Relaxed structures: Sr3Ca3Pt3Ag2Au

Biaxial strain was applied to Sr3Ca3Pt3Ag2Au in the (100) plane. Positive strain is tensile. Indices refer to the conventional cell of the ordered crystal (C2). The atoms and the rest of the lattice relaxed, so that the only stress is the imposed one.

Sr3Ca3Pt3Ag2Au (C2), relaxed in N12 (VASP):
{"group": "C2", "cell": {"a": 10.039, "b": 11.183, "c": 6.109, "beta": 115.14}, "sites": [["Ag", "4c", 0.1637, 0.7599, 0.3278], ["Au", "2a", 0, 0.2654, 0], ["Ca", "2a", 0, 0.5504, 0], ["Ca", "4c", 0.1643, 0.0562, 0.3292], ["Pt", "2b", 0, 0.6127, 0.5], ["Pt", "4c", 0.1674, 0.1116, 0.832], ["Sr", "2b", 0, 0.3337, 0.5], ["Sr", "4c", 0.1694, 0.8336, 0.8322]]}

Sr3Ca3Pt3Ag2Au (C2), relaxed in r2SCAN+SOC (our DFT code):
{"group": "C2", "cell": {"a": 9.948, "b": 11.183, "c": 6.137, "beta": 112.7}, "sites": [["Ag", "4c", 0.1642, 0.758, 0.3288], ["Au", "2a", 0, 0.2632, 0], ["Ca", "2a", 0, 0.5488, 0], ["Ca", "4c", 0.1643, 0.0557, 0.3296], ["Pt", "2b", 0, 0.6136, 0.5], ["Pt", "4c", 0.1663, 0.1135, 0.833], ["Sr", "2b", 0, 0.3352, 0.5], ["Sr", "4c", 0.1695, 0.8348, 0.8327]]}

Sr3Ca3Pt3Ag2Au (C2), relaxed in HSE06 (our DFT code):
{"group": "C2", "cell": {"a": 10.081, "b": 11.242, "c": 6.189, "beta": 113.42}, "sites": [["Ag", "4c", 0.1641, 0.7582, 0.3287], ["Au", "2a", 0, 0.264, 0], ["Ca", "2a", 0, 0.5495, 0], ["Ca", "4c", 0.164, 0.0559, 0.3293], ["Pt", "2b", 0, 0.6138, 0.5], ["Pt", "4c", 0.1664, 0.1132, 0.8328], ["Sr", "2b", 0, 0.3346, 0.5], ["Sr", "4c", 0.1698, 0.8341, 0.8329]]}

Sr3Ca3Pt3Ag2Au (C2), relaxed in optB88-vdW (CP2K):
{"group": "C2", "cell": {"a": 10.018, "b": 11.214, "c": 6.142, "beta": 113.75}, "sites": [["Ag", "4c", 0.1641, 0.7629, 0.3287], ["Au", "2a", 0, 0.2675, 0], ["Ca", "2a", 0, 0.5494, 0], ["Ca", "4c", 0.1645, 0.0558, 0.3296], ["Pt", "2b", 0, 0.6101, 0.5], ["Pt", "4c", 0.1667, 0.1092, 0.8321], ["Sr", "2b", 0, 0.3341, 0.5], ["Sr", "4c", 0.1696, 0.8338, 0.8329]]}

Sr3Ca3Pt3Ag2Au (C2), -1.2% biaxial strain in the (100) plane, relaxed in r2SCAN (our DFT code):
{"group": "C2", "cell": {"a": 10.044, "b": 11.056, "c": 6.064, "beta": 112.8}, "sites": [["Ag", "4c", 0.1643, 0.7596, 0.3293], ["Au", "2a", 0, 0.2654, 0], ["Ca", "2a", 0, 0.5493, 0], ["Ca", "4c", 0.164, 0.055, 0.3295], ["Pt", "2b", 0, 0.6131, 0.5], ["Pt", "4c", 0.1666, 0.1121, 0.8318], ["Sr", "2b", 0, 0.335, 0.5], ["Sr", "4c", 0.1695, 0.8342, 0.8331]]}

Sr3Ca3Pt3Ag2Au (C2), -1.2% biaxial strain in the (100) plane, relaxed in PBEsol (our DFT code):
{"group": "C2", "cell": {"a": 9.968, "b": 10.927, "c": 6.003, "beta": 113.34}, "sites": [["Ag", "4c", 0.1642, 0.7596, 0.3287], ["Au", "2a", 0, 0.2644, 0], ["Ca", "2a", 0, 0.5489, 0], ["Ca", "4c", 0.1646, 0.0544, 0.3302], ["Pt", "2b", 0, 0.6138, 0.5], ["Pt", "4c", 0.1666, 0.1128, 0.8319], ["Sr", "2b", 0, 0.335, 0.5], ["Sr", "4c", 0.1695, 0.8344, 0.8328]]}

Sr3Ca3Pt3Ag2Au (C2), -1.2% biaxial strain in the (100) plane, relaxed in N12 (VASP):
{"group": "C2", "cell": {"a": 10.095, "b": 11.045, "c": 6.037, "beta": 114.91}, "sites": [["Ag", "4c", 0.1637, 0.7607, 0.3277], ["Au", "2a", 0, 0.2661, 0], ["Ca", "2a", 0, 0.55, 0], ["Ca", "4c", 0.1642, 0.0556, 0.3293], ["Pt", "2b", 0, 0.6124, 0.5], ["Pt", "4c", 0.1673, 0.1112, 0.8317], ["Sr", "2b", 0, 0.3338, 0.5], ["Sr", "4c", 0.1695, 0.8336, 0.8322]]}

Sr3Ca3Pt3Ag2Au (C2), -1.2% biaxial strain in the (100) plane, relaxed in HSE06 (our DFT code):
{"group": "C2", "cell": {"a": 10.149, "b": 11.108, "c": 6.114, "beta": 113.2}, "sites": [["Ag", "4c", 0.1641, 0.759, 0.3286], ["Au", "2a", 0, 0.2645, 0], ["Ca", "2a", 0, 0.5491, 0], ["Ca", "4c", 0.1638, 0.0552, 0.3295], ["Pt", "2b", 0, 0.6138, 0.5], ["Pt", "4c", 0.1663, 0.113, 0.8323], ["Sr", "2b", 0, 0.3348, 0.5], ["Sr", "4c", 0.17, 0.834, 0.833]]}

Sr3Ca3Pt3Ag2Au (C2), +1.2% biaxial strain in the (100) plane, relaxed in r2SCAN (our DFT code):
{"group": "C2", "cell": {"a": 9.907, "b": 11.325, "c": 6.212, "beta": 113.25}, "sites": [["Ag", "4c", 0.1644, 0.7576, 0.3294], ["Au", "2a", 0, 0.2643, 0], ["Ca", "2a", 0, 0.5501, 0], ["Ca", "4c", 0.1643, 0.0565, 0.329], ["Pt", "2b", 0, 0.613, 0.5], ["Pt", "4c", 0.1668, 0.1125, 0.8328], ["Sr", "2b", 0, 0.3349, 0.5], ["Sr", "4c", 0.1691, 0.8345, 0.8329]]}

Sr3Ca3Pt3Ag2Au (C2), +1.2% biaxial strain in the (100) plane, relaxed in PBEsol (our DFT code):
{"group": "C2", "cell": {"a": 9.838, "b": 11.192, "c": 6.149, "beta": 113.79}, "sites": [["Ag", "4c", 0.1643, 0.7576, 0.3289], ["Au", "2a", 0, 0.2632, 0], ["Ca", "2a", 0, 0.5496, 0], ["Ca", "4c", 0.1648, 0.0559, 0.3299], ["Pt", "2b", 0, 0.6139, 0.5], ["Pt", "4c", 0.1667, 0.1134, 0.8328], ["Sr", "2b", 0, 0.3348, 0.5], ["Sr", "4c", 0.1692, 0.8346, 0.8326]]}

Sr3Ca3Pt3Ag2Au (C2), +1.2% biaxial strain in the (100) plane, relaxed in N12 (VASP):
{"group": "C2", "cell": {"a": 9.992, "b": 11.313, "c": 6.183, "beta": 115.4}, "sites": [["Ag", "4c", 0.1638, 0.7588, 0.3278], ["Au", "2a", 0, 0.2646, 0], ["Ca", "2a", 0, 0.5508, 0], ["Ca", "4c", 0.1644, 0.0567, 0.329], ["Pt", "2b", 0, 0.6132, 0.5], ["Pt", "4c", 0.1675, 0.1121, 0.8324], ["Sr", "2b", 0, 0.3335, 0.5], ["Sr", "4c", 0.1693, 0.8336, 0.8321]]}

Sr3Ca3Pt3Ag2Au (C2), +1.2% biaxial strain in the (100) plane, relaxed in HSE06 (our DFT code):
{"group": "C2", "cell": {"a": 10.019, "b": 11.378, "c": 6.263, "beta": 113.65}, "sites": [["Ag", "4c", 0.1642, 0.7572, 0.3288], ["Au", "2a", 0, 0.2634, 0], ["Ca", "2a", 0, 0.5499, 0], ["Ca", "4c", 0.1641, 0.0566, 0.3289], ["Pt", "2b", 0, 0.6138, 0.5], ["Pt", "4c", 0.1665, 0.1135, 0.8334], ["Sr", "2b", 0, 0.3345, 0.5], ["Sr", "4c", 0.1697, 0.8342, 0.8329]]}

Sr3Ca3Pt3Ag2Au (C2), +2.4% biaxial strain in the (100) plane, relaxed in r2SCAN (our DFT code):
{"group": "C2", "cell": {"a": 9.848, "b": 11.459, "c": 6.286, "beta": 113.49}, "sites": [["Ag", "4c", 0.1645, 0.7563, 0.3294], ["Au", "2a", 0, 0.2636, 0], ["Ca", "2a", 0, 0.5506, 0], ["Ca", "4c", 0.1644, 0.0574, 0.3284], ["Pt", "2b", 0, 0.6131, 0.5], ["Pt", "4c", 0.1669, 0.1128, 0.8334], ["Sr", "2b", 0, 0.3348, 0.5], ["Sr", "4c", 0.1689, 0.8347, 0.8328]]}

Sr3Ca3Pt3Ag2Au (C2), +2.4% biaxial strain in the (100) plane, relaxed in PBEsol (our DFT code):
{"group": "C2", "cell": {"a": 9.781, "b": 11.325, "c": 6.222, "beta": 114.01}, "sites": [["Ag", "4c", 0.1643, 0.7563, 0.329], ["Au", "2a", 0, 0.2623, 0], ["Ca", "2a", 0, 0.5502, 0], ["Ca", "4c", 0.1649, 0.0568, 0.3294], ["Pt", "2b", 0, 0.6141, 0.5], ["Pt", "4c", 0.1668, 0.1139, 0.8334], ["Sr", "2b", 0, 0.3347, 0.5], ["Sr", "4c", 0.169, 0.8347, 0.8326]]}

Sr3Ca3Pt3Ag2Au (C2), +2.4% biaxial strain in the (100) plane, relaxed in N12 (VASP):
{"group": "C2", "cell": {"a": 9.948, "b": 11.448, "c": 6.256, "beta": 115.66}, "sites": [["Ag", "4c", 0.1638, 0.7576, 0.3278], ["Au", "2a", 0, 0.2637, 0], ["Ca", "2a", 0, 0.5513, 0], ["Ca", "4c", 0.1644, 0.0574, 0.3287], ["Pt", "2b", 0, 0.6137, 0.5], ["Pt", "4c", 0.1676, 0.1128, 0.8329], ["Sr", "2b", 0, 0.3334, 0.5], ["Sr", "4c", 0.1692, 0.8336, 0.8321]]}

Sr3Ca3Pt3Ag2Au (C2), +2.4% biaxial strain in the (100) plane, relaxed in r2SCAN+SOC (our DFT code):
{"group": "C2", "cell": {"a": 9.823, "b": 11.452, "c": 6.285, "beta": 113.18}, "sites": [["Ag", "4c", 0.1643, 0.7555, 0.3289], ["Au", "2a", 0, 0.2617, 0], ["Ca", "2a", 0, 0.5499, 0], ["Ca", "4c", 0.1647, 0.0573, 0.3287], ["Pt", "2b", 0, 0.6136, 0.5], ["Pt", "4c", 0.1664, 0.1142, 0.8343], ["Sr", "2b", 0, 0.3351, 0.5], ["Sr", "4c", 0.1692, 0.8351, 0.8325]]}

Sr3Ca3Pt3Ag2Au (C2), +2.4% biaxial strain in the (100) plane, relaxed in HSE06 (our DFT code):
{"group": "C2", "cell": {"a": 9.962, "b": 11.513, "c": 6.337, "beta": 113.89}, "sites": [["Ag", "4c", 0.1642, 0.7559, 0.3288], ["Au", "2a", 0, 0.2626, 0], ["Ca", "2a", 0, 0.5505, 0], ["Ca", "4c", 0.1643, 0.0575, 0.3282], ["Pt", "2b", 0, 0.614, 0.5], ["Pt", "4c", 0.1666, 0.1139, 0.8341], ["Sr", "2b", 0, 0.3343, 0.5], ["Sr", "4c", 0.1695, 0.8342, 0.8328]]}

Sr3Ca3Pt3Ag2Au (C2), +2.4% biaxial strain in the (100) plane, relaxed in optB88-vdW (CP2K):
{"group": "C2", "cell": {"a": 9.908, "b": 11.483, "c": 6.29, "beta": 114.21}, "sites": [["Ag", "4c", 0.1643, 0.7607, 0.329], ["Au", "2a", 0, 0.2662, 0], ["Ca", "2a", 0, 0.5501, 0], ["Ca", "4c", 0.1647, 0.0573, 0.3286], ["Pt", "2b", 0, 0.61, 0.5], ["Pt", "4c", 0.1669, 0.1097, 0.8332], ["Sr", "2b", 0, 0.3343, 0.5], ["Sr", "4c", 0.1692, 0.8343, 0.8327]]}

Sr3Ca3Pt3Ag2Au (C2), +2.4% biaxial strain in the (100) plane, other dimensions held, relaxed in r2SCAN (our DFT code):
{"group": "C2", "cell": {"a": 10.01, "b": 11.459, "c": 6.285, "beta": 113.53}, "sites": [["Ag", "4c", 0.1645, 0.7557, 0.3294], ["Au", "2a", 0, 0.2634, 0], ["Ca", "2a", 0, 0.5509, 0], ["Ca", "4c", 0.1638, 0.0578, 0.3281], ["Pt", "2b", 0, 0.6141, 0.5], ["Pt", "4c", 0.1667, 0.1137, 0.8332], ["Sr", "2b", 0, 0.3342, 0.5], ["Sr", "4c", 0.1692, 0.8337, 0.833]]}

Sr3Ca3Pt3Ag2Au (C2), +2.4% biaxial strain in the (100) plane, other dimensions held, relaxed in PBEsol (our DFT code):
{"group": "C2", "cell": {"a": 9.938, "b": 11.325, "c": 6.222, "beta": 114.07}, "sites": [["Ag", "4c", 0.1643, 0.7556, 0.3289], ["Au", "2a", 0, 0.262, 0], ["Ca", "2a", 0, 0.5504, 0], ["Ca", "4c", 0.1644, 0.0572, 0.3291], ["Pt", "2b", 0, 0.6152, 0.5], ["Pt", "4c", 0.1666, 0.1148, 0.8332], ["Sr", "2b", 0, 0.3341, 0.5], ["Sr", "4c", 0.1693, 0.8338, 0.8328]]}

Sr3Ca3Pt3Ag2Au (C2), +2.4% biaxial strain in the (100) plane, other dimensions held, relaxed in N12 (VASP):
{"group": "C2", "cell": {"a": 10.083, "b": 11.448, "c": 6.257, "beta": 115.64}, "sites": [["Ag", "4c", 0.1638, 0.7573, 0.3278], ["Au", "2a", 0, 0.2636, 0], ["Ca", "2a", 0, 0.5515, 0], ["Ca", "4c", 0.1641, 0.0577, 0.3286], ["Pt", "2b", 0, 0.6144, 0.5], ["Pt", "4c", 0.1675, 0.1133, 0.8327], ["Sr", "2b", 0, 0.3327, 0.5], ["Sr", "4c", 0.1695, 0.8328, 0.8322]]}

Sr3Ca3Pt3Ag2Au (C2), +2.4% biaxial strain in the (100) plane, other dimensions held, relaxed in HSE06 (our DFT code):
{"group": "C2", "cell": {"a": 10.121, "b": 11.513, "c": 6.337, "beta": 113.94}, "sites": [["Ag", "4c", 0.1642, 0.7554, 0.3288], ["Au", "2a", 0, 0.2626, 0], ["Ca", "2a", 0, 0.5507, 0], ["Ca", "4c", 0.1637, 0.0579, 0.3278], ["Pt", "2b", 0, 0.615, 0.5], ["Pt", "4c", 0.1663, 0.1148, 0.8338], ["Sr", "2b", 0, 0.3336, 0.5], ["Sr", "4c", 0.1698, 0.8332, 0.8329]]}
